Monoclinic KAgO2 from first principles

This crystal was derived from NaAgO2 (C2/m) by replacing Na by K.

HSE06: hybrid DFT (VASP), gave the structure
r2SCAN: meta-GGA DFT (VASP), relaxed for itself
RPA@r2SCAN: random-phase approximation (VASP), at the HSE06 geometry
MACE-MPA-0: machine-learned potential, relaxed for itself

Computing times, on virtual CPUs of a shared Intel Xeon server
Method | k-points | One run
HSE06 (VASP) | 5×5×3 | 5.8 min on 4 CPUs
r2SCAN (VASP) | 10×10×5 | 3.1 min on 1 CPU
SCAN (VASP) | 10×10×5 | 4 min on 1 CPU
MS-PBEl (VASP) | 10×10×5 | 3.7 min on 1 CPU
DD-RSH-CAM (VASP) | 6×6×3 | 5.9 min on 8 CPUs
RPA@r2SCAN (VASP) | n/a | 36 min on 16 CPUs
MACE-MPA-0 | n/a | under 1 s on 1 CPU
One run is the wall time to compute the 4-atom cell from scratch, at fixed geometry with those k-points, plus any analysis of its bands, orbitals and charges, which differs between methods. One run of DD-RSH-CAM (VASP) leaves out the run for its permittivity. Semilocal runs correct the energies, forces and stresses of HSE06 (VASP) for a coarse k-mesh, and a single run's time leaves them out. The RPA's time for a cell covers about twenty starts of its program, on the primitive cell and several k-meshes, which count as one run.

The RPA's numerical error is about 5 meV per atom in a crystal with a clear gap and 15 in one without, or at times three times that, so it doesn't resolve smaller differences. The HSE06 k-mesh is coarse, which can put its gap about 0.05 eV off.

Band gap (eV): HSE06 gives 2.50, r2SCAN gives 1.12
Formation energy (eV/atom): HSE06 gives −0.569, r2SCAN gives −0.811, RPA@r2SCAN gives −0.729, MACE-MPA-0 gives −0.793
Volume per atom (Å³): HSE06 gives 16.70, r2SCAN gives 16.27, MACE-MPA-0 gives 17.28
Bulk modulus (GPa): MACE-MPA-0 gives 45
Harmonic-mean electron mass (m_e): r2SCAN gives 0.895
Harmonic-mean hole mass (m_e): r2SCAN gives 1.79
Shear modulus (GPa): MACE-MPA-0 gives 15

In HSE06 the gap is indirect. The hybrid DD-RSH-CAM in the program VASP disagrees on the band gap, giving 3.95 eV.

At 0 K, PBEsol in the program VASP finds a vibration that is very soft or unstable, though PBEsol in the program Quantum ESPRESSO finds no imaginary vibration at the zone centre.

The crystal is monoclinic (C2/m). Its primitive cell in extended XYZ format, in Å:
4
Lattice="3.7559 -1.508 0.0142 3.7559 1.508 0.0142 -3.5766 0 5.8841" pbc="T T T"
O 2.192 0 1.666
O 1.743 0 4.246
K 0 0 0
Ag -1.788 0 2.942

Ag has 4 O at 2.00 Å.